Relaxed structures: TiVO4

One point defect at a time was put into TiVO4: O vacancy (next to 2 Ti and 1 V); V-on-Ti antisite. The perfect cell has 24 atoms. Its lattice was held, and the atoms relaxed.

A neutral O vacancy (next to 2 Ti and 1 V) in TiVO4 (P-421m), 24-atom cell, spin-polarized, relaxed in PBEsol (VASP):
23
Lattice="-4.5614 4.5614 0 -4.5614 -4.5614 0 4.5614 0 5.771" pbc="T T T"
Ti -4.559 -2.279 0.614
O -3.194 -3.713 0.678
O -5.994 -0.914 0.678
O -1.343 -0.917 0.718
O -3.198 0.937 0.718
Ti -4.649 2.193 0.978
O -0.963 1.318 2.118
O -3.666 -1.386 2.161
V -6.892 -0.051 2.192
V -2.341 -0.061 2.156
O -3.653 3.189 2.222
O -5.524 1.318 2.262
V -0.087 2.193 3.341
O 1.335 0.96 3.611
O -1.321 3.615 3.611
V -0.001 -2.282 3.652
O -1.425 -0.937 3.65
O -3.217 0.855 3.65
O -0.916 -3.197 5.037
O 0.917 -1.364 5.027
Ti 2.294 0.013 5.037
Ti -2.022 0.258 5.034
O -0.728 1.552 5.027

A neutral V-on-Ti antisite in TiVO4 (P-421m), 24-atom cell, spin-polarized, relaxed in PBEsol (VASP):
24
Lattice="-4.5614 4.5614 0 -4.5614 -4.5614 0 4.5614 0 5.771" pbc="T T T"
Ti -4.561 -2.281 0.634
O -1.395 -0.886 0.742
O -3.166 0.886 0.742
Ti -4.561 2.281 0.65
O -3.175 -3.667 0.773
O -5.947 -0.895 0.773
V -2.281 0 2.12
O -3.645 -1.364 2.239
V -6.842 0 2.185
O -5.481 1.361 2.242
O -0.917 1.364 2.239
O -3.642 3.2 2.242
V 0 -2.281 3.534
V 0 2.281 3.512
O -1.371 -0.91 3.585
O -3.191 0.91 3.585
O 1.358 0.922 3.646
O -1.358 3.639 3.646
O -0.915 -3.196 5.049
O -3.668 -1.387 5.039
O 0.915 -1.366 5.049
Ti -2.281 0 5.026
V 2.281 0 4.962
O -0.894 1.387 5.039
